Computed properties of FeAlSi (C2/m)

This crystal was derived from FeBSi (C2/m) by replacing B by Al.

We optimised the atoms and lattice with plane-wave PBEsol in GPAW, keeping the symmetry. For comparison we relaxed it with the machine-learned potential MACE-MPA-0.

Computing times, on virtual CPUs of a shared Intel Xeon server
Method | k-points | One run
PBEsol (GPAW) | 13×13×7 | 2.1 min on 6 CPUs
r2SCAN (VASP) | 13×13×7 | not given
MACE-MPA-0 | n/a | under 1 s on 1 CPU
PBEsol+DMFT (w2dynamics) | 10×10×10 | not given
One run is the wall time to compute the 6-atom cell from scratch, at fixed geometry with those k-points, plus any analysis of its bands, orbitals and charges, which differs between methods. DMFT's k-points and times are for primitive cells, which can have fewer atoms, and one run covers its bands and all the iterations of its loop.

The cell's proportions changed by 39% as it relaxed. A machine-learned potential finds that this structure, once disturbed, distorts and gains at least 56 meV per atom. The properties listed below are for a state with no moment on Fe. The density of states is a broadened average over interpolated bands, and can be 20% or more from the value at the Fermi level itself.

{"space_group": "C2/m (No. 12)", "abc_angstrom": [6.95, 3.887, 6.845], "angles": [90, 119.18, 90], "sites": [["Al", "4i", 0.6071, 0, 0.379], ["Si", "4i", 0.8327, 0, 0.1512], ["Fe", "4i", 0.1818, 0, 0.1958]]}

At 0 K, MACE-MPA-0 finds no imaginary vibration in a supercell of 48 atoms.

Property | Method and value
Formation energy (eV/atom) | PBEsol gives −0.331, MACE-MPA-0 gives −0.306
Volume per atom (Å³) | PBEsol gives 13.45, MACE-MPA-0 gives 13.74
Bulk modulus (GPa) | MACE-MPA-0 gives 121
Density of states at E_F (states/eV per atom) | PBEsol gives 0.75

It has no band gap in PBEsol, and the states at the Fermi level are mainly Fe d. Dynamical mean-field theory (PBEsol+DMFT in w2dynamics; U = 6.6 eV and J = 0.82 eV on Fe d) describes the paramagnet at 600 K. Such results depend on U and J. The paramagnet is a Fermi liquid. It has a mass enhancement of 1.5 and no large unscreened d moment.